Relaxed structures: ZrZn2

One point defect at a time was put into ZrZn2: Zr vacancy; Zn-on-Zr antisite; B interstitial. The perfect cell has 24 atoms. Its lattice was held, and the atoms relaxed.

A neutral Zr vacancy in ZrZn2 (Fd-3m), 24-atom cell, relaxed in r2SCAN (VASP):
{"group": "P-43m", "cell": {"a": 7.349}, "sites": [["Zn", "4e", 0.3766, 0.3766, 0.3766], ["Zn", "12i", 0.1283, 0.1283, 0.3799], ["Zr", "3c", 0, 0.5, 0.5], ["Zr", "4e", 0.2322, 0.2322, 0.7678]]}

A neutral Zr vacancy in ZrZn2 (Fd-3m), 24-atom cell, relaxed in PBEsol (VASP):
{"group": "P-43m", "cell": {"a": 7.288}, "sites": [["Zn", "4e", 0.3764, 0.3764, 0.3764], ["Zn", "12i", 0.1279, 0.1279, 0.3793], ["Zr", "3c", 0, 0.5, 0.5], ["Zr", "4e", 0.2331, 0.2331, 0.7669]]}

A neutral Zn-on-Zr antisite in ZrZn2 (Fd-3m), 24-atom cell, relaxed in r2SCAN (VASP):
{"group": "P-43m", "cell": {"a": 7.349}, "sites": [["Zn", "1a", 0, 0, 0], ["Zn", "4e", 0.3762, 0.3762, 0.3762], ["Zn", "12i", 0.1283, 0.1283, 0.3806], ["Zr", "3c", 0, 0.5, 0.5], ["Zr", "4e", 0.2389, 0.2389, 0.7611]]}

A neutral Zn-on-Zr antisite in ZrZn2 (Fd-3m), 24-atom cell, relaxed in PBEsol (VASP):
{"group": "P-43m", "cell": {"a": 7.288}, "sites": [["Zn", "1a", 0, 0, 0], ["Zn", "4e", 0.376, 0.376, 0.376], ["Zn", "12i", 0.1279, 0.1279, 0.3802], ["Zr", "3c", 0, 0.5, 0.5], ["Zr", "4e", 0.2395, 0.2395, 0.7605]]}

A neutral B interstitial in ZrZn2 (Fd-3m), 24-atom cell, relaxed in r2SCAN (VASP):
25
Lattice="0 7.3487 0 0 0 7.3487 7.3487 0 0" pbc="T T T"
Zr 0.11 0.154 0.109
Zr 3.52 3.564 0.109
Zn 6.241 2.837 0.836
Zn 0.837 4.782 0.836
Zn 4.697 0.849 0.945
Zn 2.825 6.326 0.945
B 0.977 2.697 0.983
Zr 5.531 5.492 1.873
Zr 2.202 1.472 2.203
Zn 6.469 0.848 2.826
Zn 4.697 2.73 2.824
Zn 2.827 4.554 2.826
Zn 0.945 6.326 2.824
Zr 0.109 3.565 3.52
Zr 3.723 7.3 3.723
Zn 4.629 4.56 4.628
Zn 6.463 6.394 4.628
Zn 0.945 0.851 4.698
Zn 2.823 2.729 4.698
Zr 5.531 1.801 5.53
Zr 1.874 5.492 5.53
Zn 0.838 2.836 6.245
Zn 6.403 4.621 6.4
Zn 2.828 0.846 6.469
Zn 4.629 6.394 6.462

A neutral B interstitial in ZrZn2 (Fd-3m), 24-atom cell, relaxed in PBEsol (VASP):
25
Lattice="0 7.2882 0 0 0 7.2882 7.2882 0 0" pbc="T T T"
Zr 0.107 0.159 0.107
Zr 3.485 3.537 0.107
Zn 6.182 2.814 0.831
Zn 0.831 4.75 0.831
Zn 4.659 0.842 0.939
Zn 2.802 6.274 0.939
B 0.967 2.677 0.965
Zr 5.486 5.446 1.863
Zr 2.185 1.459 2.186
Zn 6.429 0.849 2.795
Zn 4.659 2.705 2.802
Zn 2.795 4.503 2.795
Zn 0.939 6.274 2.802
Zr 0.107 3.537 3.485
Zr 3.695 7.237 3.695
Zn 4.592 4.519 4.592
Zn 6.413 6.34 4.592
Zn 0.939 0.842 4.659
Zn 2.803 2.705 4.659
Zr 5.486 1.782 5.486
Zr 1.863 5.446 5.486
Zn 0.83 2.814 6.181
Zn 2.795 0.849 6.43
Zn 6.352 4.58 6.352
Zn 4.592 6.34 6.414
